Orthorhombic LaYRu6Si4 from first principles

The starting structure is that of YRu3Si2 (P6/mmm), with 1/2 of the Y replaced by La in one ordered arrangement.

The geometry is from PBEsol (Quantum ESPRESSO, 40 Ry cutoff) under symmetry constraints. Values from the machine-learned potential PET-OMat-S follow a separate relaxation.

Computing times, on virtual CPUs of a shared server
Method | k-points | One run
PBEsol (Quantum ESPRESSO) | 9×6×4 | 5.8 min on 8 CPUs
PET-OMat-S | n/a | under 1 s on 1 CPU
One run is the wall time to compute the 12-atom cell from scratch, at fixed geometry with those k-points, plus any analysis of its bands, orbitals and charges, which differs between methods.

A machine-learned potential finds that this structure, once disturbed, distorts and gains at least 14 meV per atom. The density of states is a broadened average over interpolated bands, and can be 20% or more from the value at the Fermi level itself.

The crystal is orthorhombic (Pmmm). Its primitive cell in fractional coordinates:
a, b, c = 3.621, 5.544, 9.58 Å; α, β, γ = 90°, 90°, 90°
Si 0 0.5 0.1656
Si 0 0 0.3318
Si 0 0 0.6682
Si 0 0.5 0.8344
Y 0 0 0
Ru 0.5 0.2381 0.2384
Ru 0.5 0.5 0
Ru 0.5 0.7619 0.2384
Ru 0.5 0.7619 0.7616
Ru 0.5 0 0.5
Ru 0.5 0.2381 0.7616
La 0 0.5 0.5

At 0 K, PET-OMat-S finds it unstable, with imaginary vibration in a supercell of 48 atoms (down to 78i cm⁻¹).

Property | PBEsol | PET-OMat-S
Formation energy (eV/atom) | −0.666 | −0.636
Volume per atom (Å³) | 16.03 | 16.54
Bulk modulus (GPa) | n/a | 173
Density of states within 0.4 eV of E_F (states/eV per atom) | 0.74 | n/a

It has no band gap in PBEsol, and the states at the Fermi level are mainly Ru d.